Relaxed structures: Al2O3

A uniaxial stress strained Al2O3 along [010]. Positive strain is tensile. The atoms and the rest of the lattice relaxed, so that the only stress is the imposed one.

Al2O3 (C2/m), +1.5% uniaxial strain along [010], relaxed in PBE (VASP):
{"group": "C2/m", "cell": {"a": 11.848, "b": 2.985, "c": 5.674, "beta": 104.16}, "sites": [["Al", "4i", 0.0897, 0, 0.7958], ["Al", "4i", 0.1579, 0.5, 0.3162], ["O", "4i", 0.0057, 0.5, 0.7429], ["O", "4i", 0.1596, 0, 0.1099], ["O", "4i", 0.1736, 0, 0.5677]]}

Al2O3 (C2/m), +3% uniaxial strain along [010], relaxed in PBE (VASP):
{"group": "C2/m", "cell": {"a": 11.768, "b": 3.029, "c": 5.677, "beta": 104.27}, "sites": [["Al", "4i", 0.0892, 0, 0.7959], ["Al", "4i", 0.1579, 0.5, 0.3156], ["O", "4i", 0.0064, 0.5, 0.7434], ["O", "4i", 0.1589, 0, 0.1107], ["O", "4i", 0.1735, 0, 0.568]]}

Al2O3 (C2/m), +4.5% uniaxial strain along [010], relaxed in PBE (VASP):
{"group": "C2/m", "cell": {"a": 11.688, "b": 3.074, "c": 5.68, "beta": 104.38}, "sites": [["Al", "4i", 0.0886, 0, 0.796], ["Al", "4i", 0.1579, 0.5, 0.3147], ["O", "4i", 0.0071, 0.5, 0.7438], ["O", "4i", 0.1581, 0, 0.1114], ["O", "4i", 0.1734, 0, 0.5685]]}

Al2O3 (C2/m), +4.5% uniaxial strain along [010], other dimensions held, relaxed in PBE (VASP):
{"group": "C2/m", "cell": {"a": 11.928, "b": 3.074, "c": 5.671, "beta": 104.03}, "sites": [["Al", "4i", 0.087, 0, 0.7945], ["Al", "4i", 0.1578, 0.5, 0.3148], ["O", "4i", 0.006, 0.5, 0.7418], ["O", "4i", 0.1559, 0, 0.1101], ["O", "4i", 0.1746, 0, 0.5715]]}
